Relaxed structures: Au4InBiSb2

In Au4InBiSb2, one Bi atom in 4 was replaced by As, Ag or Pb. All runs used one cell of 32 atoms, in which the atoms and the lattice relaxed.

Au4InBiSb2 (I4/mmm), relaxed in r2SCAN:
{"group": "I4/mmm", "cell": {"a": 5.75, "c": 11.452}, "sites": [["Au", "4c", 0, 0.5, 0], ["Au", "4e", 0, 0, 0.2432], ["Bi", "2b", 0, 0, 0.5], ["In", "2a", 0, 0, 0], ["Sb", "4d", 0, 0.5, 0.25]]}

Au4InBiSb2 (I4/mmm), relaxed in PBEsol:
{"group": "I4/mmm", "cell": {"a": 5.702, "c": 11.358}, "sites": [["Au", "4c", 0, 0.5, 0], ["Au", "4e", 0, 0, 0.2432], ["Bi", "2b", 0, 0, 0.5], ["In", "2a", 0, 0, 0], ["Sb", "4d", 0, 0.5, 0.25]]}

Au4InBiSb2 (I4/mmm), relaxed in r2SCAN+SOC:
{"group": "I4/mmm", "cell": {"a": 5.745, "c": 11.418}, "sites": [["Au", "4c", 0, 0.5, 0], ["Au", "4e", 0, 0, 0.2423], ["Bi", "2b", 0, 0, 0.5], ["In", "2a", 0, 0, 0], ["Sb", "4d", 0, 0.5, 0.25]]}

Au4InBiSb2 (I4/mmm), relaxed in HSE06:
{"group": "I4/mmm", "cell": {"a": 5.744, "c": 11.467}, "sites": [["Au", "4c", 0, 0.5, 0], ["Au", "4e", 0, 0, 0.2437], ["Bi", "2b", 0, 0, 0.5], ["In", "2a", 0, 0, 0], ["Sb", "4d", 0, 0.5, 0.25]]}

As substituting for Bi in Au4InBiSb2 (I4/mmm), 1 in 4, relaxed in r2SCAN:
{"group": "I4/mmm", "cell": {"a": 8.083, "c": 22.786}, "sites": [["As", "2b", 0, 0, 0.5], ["Au", "4e", 0, 0, 0.1303], ["Au", "4e", 0, 0, 0.3794], ["Au", "8f", 0.25, 0.25, 0.25], ["Au", "8g", 0, 0.5, 0.1215], ["Au", "8h", 0.2375, 0.2375, 0.5], ["Bi", "2a", 0, 0, 0], ["Bi", "4d", 0, 0.5, 0.25], ["In", "4c", 0, 0.5, 0], ["In", "4e", 0, 0, 0.2561], ["Sb", "16m", 0.248, 0.248, 0.1245]]}

As substituting for Bi in Au4InBiSb2 (I4/mmm), 1 in 4, relaxed in PBEsol:
{"group": "I4/mmm", "cell": {"a": 8.014, "c": 22.598}, "sites": [["As", "2b", 0, 0, 0.5], ["Au", "4e", 0, 0, 0.1306], ["Au", "4e", 0, 0, 0.3799], ["Au", "8f", 0.25, 0.25, 0.25], ["Au", "8g", 0, 0.5, 0.1216], ["Au", "8h", 0.2369, 0.2369, 0.5], ["Bi", "2a", 0, 0, 0], ["Bi", "4d", 0, 0.5, 0.25], ["In", "4c", 0, 0.5, 0], ["In", "4e", 0, 0, 0.2562], ["Sb", "16m", 0.2483, 0.2483, 0.1245]]}

As substituting for Bi in Au4InBiSb2 (I4/mmm), 1 in 4, relaxed in r2SCAN+SOC:
{"group": "I4/mmm", "cell": {"a": 8.073, "c": 22.715}, "sites": [["As", "2b", 0, 0, 0.5], ["Au", "4e", 0, 0, 0.131], ["Au", "4e", 0, 0, 0.3796], ["Au", "8f", 0.25, 0.25, 0.25], ["Au", "8g", 0, 0.5, 0.1211], ["Au", "8h", 0.2362, 0.2362, 0.5], ["Bi", "2a", 0, 0, 0], ["Bi", "4d", 0, 0.5, 0.25], ["In", "4c", 0, 0.5, 0], ["In", "4e", 0, 0, 0.2563], ["Sb", "16m", 0.2479, 0.2479, 0.1245]]}

As substituting for Bi in Au4InBiSb2 (I4/mmm), 1 in 4, relaxed in HSE06:
{"group": "I4/mmm", "cell": {"a": 8.076, "c": 22.807}, "sites": [["As", "2b", 0, 0, 0.5], ["Au", "4e", 0, 0, 0.1308], ["Au", "4e", 0, 0, 0.3811], ["Au", "8f", 0.25, 0.25, 0.25], ["Au", "8g", 0, 0.5, 0.1218], ["Au", "8h", 0.2364, 0.2364, 0.5], ["Bi", "2a", 0, 0, 0], ["Bi", "4d", 0, 0.5, 0.25], ["In", "4c", 0, 0.5, 0], ["In", "4e", 0, 0, 0.2579], ["Sb", "16m", 0.2462, 0.2462, 0.1245]]}

Ag substituting for Bi in Au4InBiSb2 (I4/mmm), 1 in 4, relaxed in r2SCAN:
{"group": "I4/mmm", "cell": {"a": 8.096, "c": 22.794}, "sites": [["Ag", "2b", 0, 0, 0.5], ["Au", "4e", 0, 0, 0.1282], ["Au", "4e", 0, 0, 0.3762], ["Au", "8f", 0.25, 0.25, 0.25], ["Au", "8g", 0, 0.5, 0.1217], ["Au", "8h", 0.2428, 0.2428, 0.5], ["Bi", "2a", 0, 0, 0], ["Bi", "4d", 0, 0.5, 0.25], ["In", "4c", 0, 0.5, 0], ["In", "4e", 0, 0, 0.2521], ["Sb", "16m", 0.2476, 0.2476, 0.3768]]}

Ag substituting for Bi in Au4InBiSb2 (I4/mmm), 1 in 4, relaxed in PBEsol:
{"group": "I4/mmm", "cell": {"a": 8.026, "c": 22.595}, "sites": [["Ag", "2b", 0, 0, 0.5], ["Au", "4e", 0, 0, 0.1291], ["Au", "4e", 0, 0, 0.3773], ["Au", "8f", 0.25, 0.25, 0.25], ["Au", "8g", 0, 0.5, 0.1217], ["Au", "8h", 0.2419, 0.2419, 0.5], ["Bi", "2a", 0, 0, 0], ["Bi", "4d", 0, 0.5, 0.25], ["In", "4c", 0, 0.5, 0], ["In", "4e", 0, 0, 0.2534], ["Sb", "16m", 0.2486, 0.2486, 0.3765]]}

Ag substituting for Bi in Au4InBiSb2 (I4/mmm), 1 in 4, relaxed in r2SCAN+SOC:
{"group": "I4/mmm", "cell": {"a": 8.085, "c": 22.737}, "sites": [["Ag", "2b", 0, 0, 0.5], ["Au", "4e", 0, 0, 0.1291], ["Au", "4e", 0, 0, 0.3763], ["Au", "8f", 0.25, 0.25, 0.25], ["Au", "8g", 0, 0.5, 0.1212], ["Au", "8h", 0.2417, 0.2417, 0.5], ["Bi", "2a", 0, 0, 0], ["Bi", "4d", 0, 0.5, 0.25], ["In", "4c", 0, 0.5, 0], ["In", "4e", 0, 0, 0.2526], ["Sb", "16m", 0.2476, 0.2476, 0.3768]]}

Ag substituting for Bi in Au4InBiSb2 (I4/mmm), 1 in 4, relaxed in HSE06:
{"group": "I4/mmm", "cell": {"a": 8.094, "c": 22.828}, "sites": [["Ag", "2b", 0, 0, 0.5], ["Au", "4e", 0, 0, 0.1279], ["Au", "4e", 0, 0, 0.3763], ["Au", "8f", 0.25, 0.25, 0.25], ["Au", "8g", 0, 0.5, 0.122], ["Au", "8h", 0.2434, 0.2434, 0.5], ["Bi", "2a", 0, 0, 0], ["Bi", "4d", 0, 0.5, 0.25], ["In", "4c", 0, 0.5, 0], ["In", "4e", 0, 0, 0.2521], ["Sb", "16m", 0.2474, 0.2474, 0.3771]]}

Pb substituting for Bi in Au4InBiSb2 (I4/mmm), 1 in 4, relaxed in r2SCAN:
{"group": "I4/mmm", "cell": {"a": 8.12, "c": 22.969}, "sites": [["Au", "4e", 0, 0, 0.1272], ["Au", "4e", 0, 0, 0.3704], ["Au", "8f", 0.25, 0.25, 0.25], ["Au", "8g", 0, 0.5, 0.1218], ["Au", "8h", 0.2495, 0.2495, 0.5], ["Bi", "2a", 0, 0, 0], ["Bi", "4d", 0, 0.5, 0.25], ["In", "4c", 0, 0.5, 0], ["In", "4e", 0, 0, 0.2483], ["Pb", "2b", 0, 0, 0.5], ["Sb", "16m", 0.2486, 0.2486, 0.3754]]}

Pb substituting for Bi in Au4InBiSb2 (I4/mmm), 1 in 4, relaxed in PBEsol:
{"group": "I4/mmm", "cell": {"a": 8.051, "c": 22.78}, "sites": [["Au", "4e", 0, 0, 0.1275], ["Au", "4e", 0, 0, 0.3707], ["Au", "8f", 0.25, 0.25, 0.25], ["Au", "8g", 0, 0.5, 0.1217], ["Au", "8h", 0.2493, 0.2493, 0.5], ["Bi", "2a", 0, 0, 0], ["Bi", "4d", 0, 0.5, 0.25], ["In", "4c", 0, 0.5, 0], ["In", "4e", 0, 0, 0.2487], ["Pb", "2b", 0, 0, 0.5], ["Sb", "16m", 0.2491, 0.2491, 0.3752]]}

Pb substituting for Bi in Au4InBiSb2 (I4/mmm), 1 in 4, relaxed in r2SCAN+SOC:
{"group": "I4/mmm", "cell": {"a": 8.11, "c": 22.887}, "sites": [["Au", "4e", 0, 0, 0.128], ["Au", "4e", 0, 0, 0.3705], ["Au", "8f", 0.25, 0.25, 0.25], ["Au", "8g", 0, 0.5, 0.1212], ["Au", "8h", 0.2488, 0.2488, 0.5], ["Bi", "2a", 0, 0, 0], ["Bi", "4d", 0, 0.5, 0.25], ["In", "4c", 0, 0.5, 0], ["In", "4e", 0, 0, 0.2488], ["Pb", "2b", 0, 0, 0.5], ["Sb", "16m", 0.2488, 0.2488, 0.3753]]}

Pb substituting for Bi in Au4InBiSb2 (I4/mmm), 1 in 4, relaxed in HSE06:
{"group": "I4/mmm", "cell": {"a": 8.113, "c": 23.01}, "sites": [["Au", "4e", 0, 0, 0.1267], ["Au", "4e", 0, 0, 0.3703], ["Au", "8f", 0.25, 0.25, 0.25], ["Au", "8g", 0, 0.5, 0.122], ["Au", "8h", 0.2496, 0.2496, 0.5], ["Bi", "2a", 0, 0, 0], ["Bi", "4d", 0, 0.5, 0.25], ["In", "4c", 0, 0.5, 0], ["In", "4e", 0, 0, 0.2479], ["Pb", "2b", 0, 0, 0.5], ["Sb", "16m", 0.2483, 0.2483, 0.3754]]}
